Relaxed structures: Sr3V2O8

Films of Sr3V2O8 with (100) faces were cut to different thicknesses. Each has the bulk's composition, and bare surfaces. Indices refer to the conventional cell of the ordered crystal (C2). The in-plane lattice was held at the bulk's, and all atoms relaxed.

The (100) surface of Sr3V2O8 (C2), 4.4 Å film, relaxed in PBEsol:
13
Lattice="7.399 0 0 0 5.5701 0 0 0 17.0355" pbc="T T F"
O 6.417 0.067 6.386
Sr 5.776 2.438 6.961
O 1.655 5.021 7.047
V 0.132 5.391 7.643
O 0.052 1.366 8.504
O 4.15 1.366 8.531
Sr 2.101 3.045 8.518
O 4.449 3.949 8.493
O 7.152 3.949 8.543
V 4.07 5.391 9.392
O 2.547 5.021 9.988
Sr 5.824 2.438 10.074
O 5.184 0.067 10.649

The (100) surface of Sr3V2O8 (C2), 8.7 Å film, relaxed in PBEsol:
26
Lattice="7.399 0 0 0 5.5701 0 0 0 21.3871" pbc="T T F"
O 6.715 4.938 6.252
Sr 6.005 2.731 6.995
O 1.947 4.722 7.078
V 0.419 5.259 7.489
O 0.349 1.363 8.039
O 4.47 1.401 8.427
O 4.486 4.033 8.434
Sr 2.235 2.876 8.734
O 7.365 4.164 8.777
V 4.257 5.494 9.27
O 2.735 5.434 10.04
Sr 5.788 2.783 10.42
O 5.428 5.454 10.538
O 0.874 2.669 10.849
Sr 0.514 5.568 10.967
O 3.567 2.649 11.347
V 2.045 2.709 12.117
O 6.337 1.379 12.61
Sr 4.067 0.091 12.653
O 1.816 1.248 12.953
O 1.832 4.186 12.96
O 5.954 4.148 13.348
V 5.883 2.474 13.898
O 4.355 1.937 14.309
Sr 0.297 5.516 14.392
O 6.986 2.153 15.135

The (100) surface of Sr3V2O8 (C2), 13.1 Å film, relaxed in PBEsol:
39
Lattice="7.399 0 0 0 5.5701 0 0 0 25.7386" pbc="T T F"
O 6.6 4.935 6.297
Sr 5.865 2.73 6.936
O 1.838 4.783 7.069
V 0.313 5.293 7.52
O 0.212 1.42 8
O 4.311 1.378 8.352
O 4.472 4.027 8.476
Sr 2.177 2.906 8.68
O 7.33 4.209 8.844
V 4.173 5.508 9.28
O 2.644 5.375 10.015
Sr 5.839 2.669 10.279
O 5.351 0.077 10.53
O 0.947 2.516 10.85
Sr 0.463 5.418 11.087
O 3.683 2.8 11.328
V 2.172 2.577 12.059
O 6.44 3.9 12.605
O 6.328 1.108 12.826
O 2.075 1.108 12.912
Sr 4.202 5.199 12.869
O 1.963 3.9 13.134
V 6.231 2.577 13.679
O 4.72 2.8 14.411
Sr 0.541 5.418 14.652
O 0.057 2.516 14.889
O 3.052 0.077 15.209
Sr 2.564 2.669 15.46
O 5.759 5.375 15.723
V 4.23 5.508 16.458
O 1.073 4.209 16.895
Sr 6.226 2.906 17.058
O 3.931 4.027 17.262
O 4.092 1.378 17.387
O 0.792 1.42 17.739
V 0.691 5.293 18.219
O 6.565 4.783 18.67
Sr 2.538 2.73 18.803
O 1.803 4.935 19.442
